Relaxed structures: TiZrS2Se2

One point defect at a time was put into TiZrS2Se2: Se vacancy; Zr vacancy; O interstitial. The perfect cell has 24 atoms. Its lattice was held, and the atoms relaxed.

TiZrS2Se2 (P-3m1), relaxed in rev-vdW-DF2 (VASP):
{"group": "P-3m1", "cell": {"a": 3.579, "c": 11.771}, "sites": [["S", "2d", "1/3", "2/3", 0.6146], ["Se", "2d", "1/3", "2/3", 0.1428], ["Ti", "1b", 0, 0, 0.5], ["Zr", "1a", 0, 0, 0]]}

A neutral Se vacancy in TiZrS2Se2 (P-3m1), 24-atom cell, relaxed in r2SCAN+rVV10 (VASP):
{"group": "P3m1", "cell": {"a": 7.22, "c": 11.887}, "sites": [["S", "1a", 0, 0, 0.6128], ["S", "1b", "1/3", "2/3", 0.3893], ["S", "3d", 0.3324, 0.1662, 0.3885], ["S", "3d", 0.5002, 0.0004, 0.6124], ["Se", "1b", "1/3", "2/3", 0.8601], ["Se", "3d", 0.0032, 0.5016, 0.1381], ["Se", "3d", 0.3328, 0.1664, 0.8611], ["Ti", "1c", "2/3", "1/3", 0.5011], ["Ti", "3d", 0.1662, 0.3325, 0.5003], ["Zr", "1c", "2/3", "1/3", 0.9983], ["Zr", "3d", 0.1667, 0.3334, 0.9981]]}

A neutral Se vacancy in TiZrS2Se2 (P-3m1), 24-atom cell, relaxed in rev-vdW-DF2 (VASP):
{"group": "P3m1", "cell": {"a": 7.159, "c": 11.771}, "sites": [["S", "1a", 0, 0, 0.6158], ["S", "1b", "1/3", "2/3", 0.3866], ["S", "3d", 0.3325, 0.1663, 0.3859], ["S", "3d", 0.5001, 0.0003, 0.6157], ["Se", "1b", "1/3", "2/3", 0.857], ["Se", "3d", 0.0039, 0.5019, 0.142], ["Se", "3d", 0.332, 0.166, 0.8572], ["Ti", "1c", "2/3", "1/3", 0.5004], ["Ti", "3d", 0.1664, 0.3328, 0.5007], ["Zr", "1c", "2/3", "1/3", 0.9992], ["Zr", "3d", 0.1675, 0.3349, 0.9978]]}

A neutral Zr vacancy in TiZrS2Se2 (P-3m1), 24-atom cell, relaxed in r2SCAN+rVV10 (VASP):
{"group": "P-3m1", "cell": {"a": 7.22, "c": 11.887}, "sites": [["S", "2d", "1/3", "2/3", 0.6119], ["S", "6i", 0.1667, 0.3334, 0.3887], ["Se", "2d", "1/3", "2/3", 0.1403], ["Se", "6i", 0.1656, 0.3313, 0.8625], ["Ti", "1b", 0, 0, 0.5], ["Ti", "3f", 0, 0.5, 0.5], ["Zr", "3e", 0, 0.5, 0]]}

A neutral Zr vacancy in TiZrS2Se2 (P-3m1), 24-atom cell, relaxed in rev-vdW-DF2 (VASP):
{"group": "P-3m1", "cell": {"a": 7.159, "c": 11.771}, "sites": [["S", "2d", "1/3", "2/3", 0.6152], ["S", "6i", 0.1667, 0.3334, 0.3859], ["Se", "2d", "1/3", "2/3", 0.1443], ["Se", "6i", 0.163, 0.326, 0.86], ["Ti", "1b", 0, 0, 0.5], ["Ti", "3f", 0, 0.5, 0.5], ["Zr", "3e", 0, 0.5, 0]]}

A neutral O interstitial in TiZrS2Se2 (P-3m1), 24-atom cell, relaxed in r2SCAN+rVV10 (VASP):
{"group": "P3m1", "cell": {"a": 7.22, "c": 11.887}, "sites": [["O", "1c", "2/3", "1/3", 0.7453], ["S", "1a", 0, 0, 0.6098], ["S", "1b", "1/3", "2/3", 0.3839], ["S", "3d", 0.0428, 0.5214, 0.6195], ["S", "3d", 0.352, 0.176, 0.4059], ["Se", "1a", 0, 0, 0.1425], ["Se", "1b", "1/3", "2/3", 0.8604], ["Se", "3d", 0.2828, 0.1414, 0.8493], ["Se", "3d", 0.5167, 0.0334, 0.1201], ["Ti", "1c", "2/3", "1/3", 0.5915], ["Ti", "3d", 0.1635, 0.3269, 0.4947], ["Zr", "1c", "2/3", "1/3", 0.9262], ["Zr", "3d", 0.1677, 0.3354, 0.0027]]}

A neutral O interstitial in TiZrS2Se2 (P-3m1), 24-atom cell, relaxed in rev-vdW-DF2 (VASP):
{"group": "P3m1", "cell": {"a": 7.159, "c": 11.771}, "sites": [["O", "1c", "2/3", "1/3", 0.7471], ["S", "1a", 0, 0, 0.6101], ["S", "1b", "1/3", "2/3", 0.3789], ["S", "3d", 0.0442, 0.5221, 0.621], ["S", "3d", 0.3568, 0.1784, 0.403], ["Se", "1a", 0, 0, 0.1471], ["Se", "1b", "1/3", "2/3", 0.8574], ["Se", "3d", 0.2822, 0.1411, 0.8461], ["Se", "3d", 0.5167, 0.0334, 0.1257], ["Ti", "1c", "2/3", "1/3", 0.5879], ["Ti", "3d", 0.1637, 0.3274, 0.4929], ["Zr", "1c", "2/3", "1/3", 0.9309], ["Zr", "3d", 0.1679, 0.3357, 0.0033]]}
